Relaxed structures: ZrCoGe

Films of ZrCoGe with (010) faces were cut to different thicknesses. Each has the bulk's composition, and bare surfaces. The in-plane lattice was held at the bulk's, and all atoms relaxed.

The (010) surface of ZrCoGe (Pnma), 3.9 Å film, relaxed in r2SCAN:
12
Lattice="7.1734 0 0 0 6.5431 0 0 0 14.9488" pbc="T T F"
Ge 6.442 1.991 6.164
Ge 4.319 5.263 6.164
Zr 2.143 3.259 6.739
Zr 1.444 6.53 6.739
Co 4.152 1.145 6.818
Co 6.608 4.417 6.818
Co 0.565 2.126 8.13
Co 3.021 5.398 8.13
Zr 5.73 0.013 8.21
Zr 5.03 3.284 8.21
Ge 2.855 1.281 8.785
Ge 0.732 4.552 8.785

The (010) surface of ZrCoGe (Pnma), 3.9 Å film, relaxed in PBEsol:
12
Lattice="7.1374 0 0 0 6.4849 0 0 0 14.9488" pbc="T T F"
Ge 6.382 1.989 6.149
Ge 4.324 5.232 6.149
Zr 2.143 3.193 6.733
Zr 1.426 6.435 6.733
Co 4.104 1.167 6.826
Co 6.602 4.41 6.826
Co 0.535 2.075 8.123
Co 3.033 5.318 8.123
Zr 5.712 0.049 8.216
Zr 4.994 3.292 8.216
Ge 2.813 1.253 8.8
Ge 0.756 4.495 8.8

The (010) surface of ZrCoGe (Pnma), 3.9 Å film, relaxed in r2SCAN+rVV10:
12
Lattice="7.1537 0 0 0 6.5203 0 0 0 14.9488" pbc="T T F"
Ge 6.408 1.995 6.161
Ge 4.322 5.256 6.161
Zr 2.144 3.241 6.724
Zr 1.433 6.501 6.724
Co 4.133 1.149 6.827
Co 6.597 4.41 6.827
Co 0.556 2.111 8.122
Co 3.021 5.371 8.122
Zr 5.721 0.019 8.225
Zr 5.009 3.28 8.225
Ge 2.832 1.265 8.788
Ge 0.745 4.525 8.788

The (010) surface of ZrCoGe (Pnma), 5.8 Å film, relaxed in r2SCAN:
18
Lattice="7.1734 0 0 0 6.5431 0 0 0 16.8976" pbc="T T F"
Ge 6.731 2.136 6.314
Ge 4.029 5.407 6.314
Co 4.469 1.273 6.56
Co 6.292 4.545 6.56
Zr 2.287 3.105 6.701
Zr 1.3 6.377 6.701
Ge 3.079 1.06 8.449
Co 0.749 1.778 8.449
Zr 5.055 3.269 8.449
Ge 0.508 4.332 8.449
Co 2.838 5.05 8.449
Zr 5.706 6.54 8.449
Zr 2.287 3.105 10.197
Zr 1.3 6.377 10.197
Co 4.469 1.273 10.338
Co 6.292 4.545 10.338
Ge 6.731 2.136 10.584
Ge 4.029 5.407 10.584

The (010) surface of ZrCoGe (Pnma), 5.8 Å film, relaxed in PBEsol:
18
Lattice="7.1374 0 0 0 6.4849 0 0 0 16.8976" pbc="T T F"
Ge 6.708 2.146 6.327
Ge 3.998 5.388 6.327
Co 4.446 1.304 6.57
Co 6.26 4.547 6.57
Zr 2.304 3.048 6.699
Zr 1.265 6.29 6.699
Zr 5.698 0.002 8.449
Ge 3.056 1.003 8.449
Co 0.741 1.723 8.449
Zr 5.008 3.245 8.449
Ge 0.513 4.245 8.449
Co 2.827 4.965 8.449
Zr 2.304 3.048 10.198
Zr 1.265 6.29 10.198
Co 4.446 1.304 10.327
Co 6.26 4.547 10.327
Ge 6.708 2.146 10.57
Ge 3.998 5.388 10.57

The (010) surface of ZrCoGe (Pnma), 5.8 Å film, relaxed in r2SCAN+rVV10:
18
Lattice="7.1537 0 0 0 6.5203 0 0 0 16.8976" pbc="T T F"
Ge 6.711 2.13 6.316
Ge 4.02 5.39 6.316
Co 4.449 1.275 6.558
Co 6.281 4.536 6.558
Zr 2.284 3.091 6.696
Zr 1.293 6.351 6.696
Ge 3.067 1.052 8.449
Co 0.739 1.768 8.449
Zr 5.037 3.258 8.449
Ge 0.51 4.312 8.449
Co 2.838 5.028 8.449
Zr 5.693 6.518 8.449
Zr 2.284 3.091 10.202
Zr 1.293 6.351 10.202
Co 4.449 1.275 10.339
Co 6.281 4.536 10.339
Ge 6.711 2.13 10.582
Ge 4.02 5.39 10.582

The (010) surface of ZrCoGe (Pnma), 9.7 Å film, relaxed in r2SCAN:
30
Lattice="7.1734 0 0 0 6.5431 0 0 0 20.7953" pbc="T T F"
Ge 6.638 1.917 6.247
Ge 4.122 5.189 6.247
Co 4.293 1.091 6.562
Zr 2.018 3.202 6.634
Co 6.467 4.363 6.562
Zr 1.569 6.473 6.634
Zr 5.662 0.006 8.252
Zr 5.099 3.278 8.252
Ge 2.941 1.426 8.471
Co 0.549 2.233 8.533
Ge 0.646 4.698 8.471
Co 3.037 5.505 8.533
Zr 1.355 0.09 10.398
Co 4.055 0.801 10.398
Ge 6.259 1.764 10.398
Zr 2.231 3.362 10.398
Co 6.705 4.073 10.398
Ge 4.501 5.036 10.398
Ge 2.941 1.426 12.324
Co 0.549 2.233 12.262
Ge 0.646 4.698 12.324
Co 3.037 5.505 12.262
Zr 5.662 0.006 12.543
Zr 5.099 3.278 12.543
Co 4.293 1.091 14.233
Zr 2.018 3.202 14.162
Co 6.467 4.363 14.233
Zr 1.569 6.473 14.162
Ge 6.638 1.917 14.549
Ge 4.122 5.189 14.549

The (010) surface of ZrCoGe (Pnma), 9.7 Å film, relaxed in PBEsol:
30
Lattice="7.1374 0 0 0 6.4849 0 0 0 20.7953" pbc="T T F"
Ge 6.589 1.892 6.278
Ge 4.117 5.134 6.278
Co 4.247 1.076 6.599
Zr 2.013 3.174 6.643
Co 6.459 4.318 6.599
Zr 1.555 6.417 6.643
Zr 5.049 3.241 8.275
Zr 5.657 6.484 8.275
Ge 2.9 1.416 8.488
Co 0.531 2.219 8.533
Ge 0.669 4.659 8.488
Co 3.038 5.461 8.533
Zr 1.328 0.096 10.398
Co 4.032 0.81 10.398
Ge 6.221 1.751 10.398
Zr 2.241 3.338 10.398
Co 6.674 4.053 10.398
Ge 4.485 4.993 10.398
Ge 2.9 1.416 12.307
Co 0.531 2.219 12.262
Ge 0.669 4.659 12.307
Co 3.038 5.461 12.262
Zr 5.049 3.241 12.52
Zr 5.657 6.484 12.52
Co 4.247 1.076 14.197
Zr 2.013 3.174 14.152
Co 6.459 4.318 14.197
Zr 1.555 6.417 14.152
Ge 6.589 1.892 14.518
Ge 4.117 5.134 14.518

The (010) surface of ZrCoGe (Pnma), 9.7 Å film, relaxed in r2SCAN+rVV10:
30
Lattice="7.1537 0 0 0 6.5203 0 0 0 20.7953" pbc="T T F"
Ge 6.613 1.912 6.253
Ge 4.118 5.172 6.253
Co 4.27 1.092 6.572
Zr 2.02 3.189 6.628
Co 6.461 4.352 6.572
Zr 1.557 6.449 6.628
Zr 5.652 0.005 8.262
Zr 5.078 3.265 8.262
Ge 2.924 1.418 8.475
Co 0.544 2.224 8.53
Ge 0.653 4.678 8.475
Co 3.033 5.484 8.53
Zr 1.35 0.084 10.398
Co 4.045 0.808 10.398
Ge 6.248 1.761 10.398
Zr 2.226 3.344 10.398
Co 6.685 4.068 10.398
Ge 4.483 5.021 10.398
Ge 2.924 1.418 12.321
Co 0.544 2.224 12.265
Ge 0.653 4.678 12.321
Co 3.033 5.484 12.265
Zr 5.652 0.005 12.533
Zr 5.078 3.265 12.533
Co 4.27 1.092 14.224
Zr 2.02 3.189 14.167
Co 6.461 4.352 14.224
Zr 1.557 6.449 14.167
Ge 6.613 1.912 14.543
Ge 4.118 5.172 14.543
